Relaxed structures: Pb2SSe

Shear strain was applied to Pb2SSe between [100] and [001]. The strain is the decrease of the right angle between them, in hundredths of a radian. Indices refer to the conventional cell of the ordered crystal (P4/nmm). On the cubic axes of the simpler crystal in which S and Se aren't told apart, [001] is of the type <100> and [100] is of the type <110>. Only the atoms relaxed in the strained cells.

Pb2SSe (P4/nmm), +0.75% shear strain between [100] and [001], relaxed in rVV10:
{"group": "P2_1/m", "cell": {"a": 4.339, "b": 4.339, "c": 12.296, "beta": 90.43}, "sites": [["Pb", "2e", 0.2491, 0.75, 0.8798], ["Pb", "2e", 0.2509, 0.75, 0.3697], ["S", "2e", 0.2498, 0.75, 0.1228], ["Se", "2e", 0.25, 0.75, 0.6258]]}

Pb2SSe (P4/nmm), +1.5% shear strain between [100] and [001], relaxed in rVV10:
{"group": "P2_1/m", "cell": {"a": 4.339, "b": 4.339, "c": 12.296, "beta": 90.86}, "sites": [["Pb", "2e", 0.2482, 0.75, 0.8798], ["Pb", "2e", 0.2517, 0.75, 0.3697], ["S", "2e", 0.2496, 0.75, 0.1228], ["Se", "2e", 0.25, 0.75, 0.6258]]}

Pb2SSe (P4/nmm), +2.25% shear strain between [100] and [001], relaxed in rVV10 (doubtful):
{"group": "P2_1/m", "cell": {"a": 4.339, "b": 4.339, "c": 12.296, "beta": 91.29}, "sites": [["Pb", "2e", 0.2467, 0.75, 0.8793], ["Pb", "2e", 0.2521, 0.75, 0.3692], ["S", "2e", 0.2492, 0.75, 0.1232], ["Se", "2e", 0.2493, 0.75, 0.6261]]}
